LuW6Sn6 (P6/mmm)

LuW6Sn6 was derived from LuRe6Sn6 (P6/mmm; itself made from LuMn6Sn6 by substitution) by replacing Re by W.

Method
The geometry is from PBEsol (VASP, 500 eV cutoff) under symmetry constraints. Single-point runs followed with r2SCAN (VASP). Values from the machine-learned potential PET-OMat-S follow a separate relaxation.

Computing times, on virtual CPUs of a shared server
Method | k-points | One run
PBEsol (VASP) | 6×6×3 | 2.1 min on 4 CPUs
r2SCAN (VASP) | 6×6×3 | 5.3 min on 2 CPUs
PET-OMat-S | n/a | under 1 s on 1 CPU
One run is the wall time to compute the 13-atom cell from scratch, at fixed geometry with those k-points, plus any analysis of its bands, orbitals and charges, which differs between methods.

The density of states is a broadened average over interpolated bands, and can be 20% or more from the value at the Fermi level itself.

Structure
The crystal is hexagonal (P6/mmm). Its primitive cell in extended XYZ format, in Å:
13
Lattice="2.7742 -4.805 0 2.7742 4.805 0 0 0 9.3485" pbc="T T T"
Sn 2.774 -1.602 0
Sn 2.774 1.602 0
Sn 2.774 -1.602 4.674
Sn 2.774 1.602 4.674
Sn 0 0 6.146
Sn 0 0 3.203
Lu 0 0 0
W 2.774 0 7.038
W 1.387 -2.402 7.038
W 1.387 2.402 7.038
W 2.774 0 2.311
W 1.387 -2.402 2.311
W 1.387 2.402 2.311

Properties
Formation energy (eV/atom): PBEsol gives 0.124, PET-OMat-S gives 0.211
Volume per atom (Å³): PBEsol gives 19.17, PET-OMat-S gives 19.90
Bulk modulus (GPa): PET-OMat-S gives 152
Density of states within 0.4 eV of E_F (states/eV per atom): PBEsol gives 0.54, r2SCAN gives 0.48

It has no band gap in PBEsol, and the states at the Fermi level are mainly W d.

Stability
At 0 K, PET-OMat-S finds no imaginary vibration in a supercell of 52 atoms. In PBEsol it is unstable against its elements.